Relaxed structures: Cd3SnZnSe5

In Cd3SnZnSe5, every Zn atom was replaced by Mg, Hg or Pb. Each began in the structure of Cd3SnZnSe5, and the atoms and the lattice relaxed within its symmetry.

Cd3SnZnSe5 (R3m), unstable to distortion according to a learned potential, relaxed in r2SCAN (VASP):
{"group": "R3m", "cell": {"a": 4.009, "c": 49.399}, "sites": [["Cd", "3a", 0, 0, 0.005], ["Cd", "3a", 0, 0, 0.1967], ["Cd", "3a", 0, 0, 0.797], ["Se", "3a", 0, 0, 0.0964], ["Se", "3a", 0, 0, 0.304], ["Se", "3a", 0, 0, 0.4975], ["Se", "3a", 0, 0, 0.7042], ["Se", "3a", 0, 0, 0.8972], ["Sn", "3a", 0, 0, 0.6008], ["Zn", "3a", 0, 0, 0.4012]]}

Cd3SnZnSe5 (R3m), unstable to distortion according to a learned potential, relaxed in PBEsol (VASP):
{"group": "R3m", "cell": {"a": 3.97, "c": 48.862}, "sites": [["Cd", "3a", 0, 0, 0.2031], ["Cd", "3a", 0, 0, 0.8034], ["Cd", "3a", 0, 0, 0.9949], ["Se", "3a", 0, 0, 0.1027], ["Se", "3a", 0, 0, 0.2958], ["Se", "3a", 0, 0, 0.5023], ["Se", "3a", 0, 0, 0.6961], ["Se", "3a", 0, 0, 0.9037], ["Sn", "3a", 0, 0, 0.3992], ["Zn", "3a", 0, 0, 0.5988]]}

Cd3SnMgSe5 (R3m), relaxed in PBEsol (VASP):
{"group": "R3m", "cell": {"a": 4.008, "c": 49.016}, "sites": [["Cd", "3a", 0, 0, 0.0034], ["Cd", "3a", 0, 0, 0.1971], ["Cd", "3a", 0, 0, 0.7982], ["Mg", "3a", 0, 0, 0.4009], ["Se", "3a", 0, 0, 0.0982], ["Se", "3a", 0, 0, 0.3036], ["Se", "3a", 0, 0, 0.4983], ["Se", "3a", 0, 0, 0.7028], ["Se", "3a", 0, 0, 0.8972], ["Sn", "3a", 0, 0, 0.6003]]}

Cd3SnHgSe5 (R3m), unstable to distortion according to a learned potential, relaxed in PBEsol (VASP):
{"group": "R3m", "cell": {"a": 4.036, "c": 49.342}, "sites": [["Cd", "3a", 0, 0, 0.0026], ["Cd", "3a", 0, 0, 0.1974], ["Cd", "3a", 0, 0, 0.7991], ["Hg", "3a", 0, 0, 0.4009], ["Se", "3a", 0, 0, 0.1011], ["Se", "3a", 0, 0, 0.302], ["Se", "3a", 0, 0, 0.4999], ["Se", "3a", 0, 0, 0.6994], ["Se", "3a", 0, 0, 0.8977], ["Sn", "3a", 0, 0, 0.5999]]}

Cd3SnPbSe5 (R3m), relaxed in PBEsol (VASP):
{"group": "R3m", "cell": {"a": 4.104, "c": 49.901}, "sites": [["Cd", "3a", 0, 0, 0.001], ["Cd", "3a", 0, 0, 0.1975], ["Cd", "3a", 0, 0, 0.8011], ["Pb", "3a", 0, 0, 0.5991], ["Se", "3a", 0, 0, 0.103], ["Se", "3a", 0, 0, 0.3038], ["Se", "3a", 0, 0, 0.4991], ["Se", "3a", 0, 0, 0.6991], ["Se", "3a", 0, 0, 0.895], ["Sn", "3a", 0, 0, 0.4013]]}
